Relaxed structures: In6NP2As3

The amount of Ge in In6NP2As3 was varied, by putting it in place of one As atom (site 3 of 3) in cells of 36 and 24 atoms. In each cell the atoms and the lattice relaxed.

Ge substituting for As (site 3 of 3) in In6NP2As3 (P3m1), 11.1% Ge, relaxed in r2SCAN (VASP):
{"group": "P31m", "cell": {"a": 7.153, "c": 20.522}, "sites": [["As", "1a", 0, 0, 0.6189], ["As", "2b", "1/3", "2/3", 0.6181], ["As", "2b", "1/3", "2/3", 0.9737], ["As", "3c", 0, 0.3325, 0.7956], ["Ge", "1a", 0, 0, 0.9728], ["In", "1a", 0, 0, 0.1543], ["In", "1a", 0, 0, 0.4901], ["In", "1a", 0, 0, 0.8467], ["In", "2b", "1/3", "2/3", 0.1553], ["In", "2b", "1/3", "2/3", 0.4893], ["In", "2b", "1/3", "2/3", 0.8451], ["In", "3c", 0, 0.3283, 0.0254], ["In", "3c", 0, 0.333, 0.3218], ["In", "3c", 0, 0.3343, 0.6675], ["N", "3c", 0, 0.3377, 0.1309], ["P", "1a", 0, 0, 0.2794], ["P", "2b", "1/3", "2/3", 0.2802], ["P", "3c", 0, 0.3328, 0.447]]}

Ge substituting for As (site 3 of 3) in In6NP2As3 (P3m1), 11.1% Ge, relaxed in PBEsol (VASP):
{"group": "P31m", "cell": {"a": 7.121, "c": 20.465}, "sites": [["As", "1a", 0, 0, 0.6186], ["As", "2b", "1/3", "2/3", 0.6176], ["As", "2b", "1/3", "2/3", 0.9739], ["As", "3c", 0, 0.3325, 0.7955], ["Ge", "1a", 0, 0, 0.973], ["In", "1a", 0, 0, 0.154], ["In", "1a", 0, 0, 0.4899], ["In", "1a", 0, 0, 0.8469], ["In", "2b", "1/3", "2/3", 0.1552], ["In", "2b", "1/3", "2/3", 0.4889], ["In", "2b", "1/3", "2/3", 0.8454], ["In", "3c", 0, 0.3284, 0.026], ["In", "3c", 0, 0.3328, 0.3217], ["In", "3c", 0, 0.3344, 0.6675], ["N", "3c", 0, 0.3378, 0.1315], ["P", "1a", 0, 0, 0.2791], ["P", "2b", "1/3", "2/3", 0.2801], ["P", "3c", 0, 0.3327, 0.4466]]}

Ge substituting for As (site 3 of 3) in In6NP2As3 (P3m1), 16.7% Ge, relaxed in r2SCAN (VASP):
24
Lattice="4.1268 0 0 -2.0634 3.5739 0 0 0 41.1389" pbc="T T T"
In 0 2.383 0.485
N 0 2.383 2.648
In 2.063 1.191 3.15
P 2.063 1.191 5.711
In 0 2.383 6.574
P 0 2.383 9.138
In 2.063 1.191 10.016
As 2.063 1.191 12.654
In 0 2.383 13.669
As 0 2.383 16.292
In 2.063 1.191 17.341
Ge 2.063 1.191 19.971
In 0 2.383 21.182
N 0 2.383 23.339
In 2.063 1.191 23.828
P 2.063 1.191 26.394
In 0 2.383 27.255
P 0 2.383 29.823
In 2.063 1.191 30.698
As 2.063 1.191 33.338
In 0 2.383 34.336
As 0 2.383 36.968
In 2.063 1.191 37.973
As 2.063 1.191 40.598

Ge substituting for As (site 3 of 3) in In6NP2As3 (P3m1), 16.7% Ge, relaxed in PBEsol (VASP):
24
Lattice="4.1077 0 0 -2.0539 3.5574 0 0 0 41.0114" pbc="T T T"
In 0 2.372 0.496
N 0 2.372 2.653
In 2.054 1.186 3.136
P 2.054 1.186 5.692
In 0 2.372 6.553
P 0 2.372 9.107
In 2.054 1.186 9.983
As 2.054 1.186 12.612
In 0 2.372 13.635
As 0 2.372 16.247
In 2.054 1.186 17.303
Ge 2.054 1.186 19.92
In 0 2.372 21.124
N 0 2.372 23.277
In 2.054 1.186 23.744
P 2.054 1.186 26.305
In 0 2.372 27.16
P 0 2.372 29.719
In 2.054 1.186 30.588
As 2.054 1.186 33.222
In 0 2.372 34.225
As 0 2.372 36.848
In 2.054 1.186 37.86
As 2.054 1.186 40.474
